Tetragonal Gd2Ti2O5Se2 from first principles

The starting structure is that of Tb2Ti2O5S2 (I4/mmm), with Tb replaced by Gd, and S replaced by Se.

VASP relaxed the atoms and the lattice in PBE+U, with PBE PAW potentials (O, Ti_pv, Se, Gd), a 520 eV cutoff, Gaussian smearing of 0.05 eV, U = 6 eV on Gd f and 6×3×6 k-points along the computed cell's own vectors. The spins are collinear and spin–orbit coupling is left out, so no moment has an orbital part. An atom's moment is the part within a sphere round it, so the atoms' moments needn't add up to the cell's. In a test, a search of spin orders like the one below ended with antiparallel spins for three in four known antiferromagnets, and with parallel ones for seven in eight ferromagnets.

Computing times, on virtual CPUs of a shared Intel Xeon server
Method | k-points | Work | Runs | Total CPU time
PBE+U (VASP) | 6×3×6 | 1 cell of 22 atoms, relaxed | 7 | 16 h
A total includes any relaxation, mostly from another method's geometry, and further runs for band edges, spin states, other properties or references, whose cells and meshes can differ.

The PBE+U formation energy is against the pure elements, each relaxed by the same method. It includes the fitted corrections of Wang et al. (2021) that the Materials Project uses: −0.687 eV for each O and −0.472 eV for each Se. In a test on known compounds, such values lay typically 0.05 eV per atom from measured enthalpies, and over 0.18 in one case of ten. It doesn't show whether the crystal is stable against other compounds.

The crystal is tetragonal (I4/mmm). Its 22-atom cell in POSCAR format:
Gd2Ti2O5Se2
1.0
0 -3.8571 0
-7.7142 0 0
1.9285 -1.9285 -12.0684
O Ti Se Gd
10 4 4 4
Direct
0.9064 0.2968 0.1873
0.4064 0.0468 0.1873
0.0936 0.2032 0.8127
0.5936 0.4532 0.8127
0.5 0.25 0
0.9064 0.7968 0.1873
0.4064 0.5468 0.1873
0.0936 0.7032 0.8127
0.5936 0.9532 0.8127
0.5 0.75 0
0.4249 0.2876 0.1503
0.5751 0.2124 0.8497
0.4249 0.7876 0.1503
0.5751 0.7124 0.8497
0.2973 0.3514 0.4054
0.7027 0.1486 0.5946
0.2973 0.8514 0.4054
0.7027 0.6486 0.5946
0.8422 0.0789 0.3157
0.1578 0.4211 0.6843
0.8422 0.5789 0.3157
0.1578 0.9211 0.6843

Spin moments in μB, in the same order of atoms:
PBE+U: 0.00 −0.01 0.00 −0.01 0.00 0.00 0.01 0.00 0.01 0.00 0.00 0.00 0.00 0.00 0.00 0.00 0.00 0.00 6.86 6.86 −6.86 −6.86

Property | Method and value
Net spin moment of the 22-atom cell | PBE+U gives 0.00 μB
Formation energy | PBE+U gives −3.200 eV/atom
Volume | PBE+U gives 16.32 Å³ per atom

In PBE+U the state given has antiparallel spins that cancel, and a gap at the computed k-points. Its spins started with sizes of 7 μB on Gd. The cell was doubled to hold this order. The crystal was first relaxed from a start with parallel spins, and two other patterns of signs were then tried at that geometry. The lower lay 2 meV per atom of Gd below the first state, so it was relaxed in its turn and is the one given. The first had parallel spins, with a net moment of 28.00 μB for this cell. So small a difference leaves the true order open. The relaxation kept the symmetry of the atoms and their starting spins. Any distortions of under 0.02 Å were then averaged out.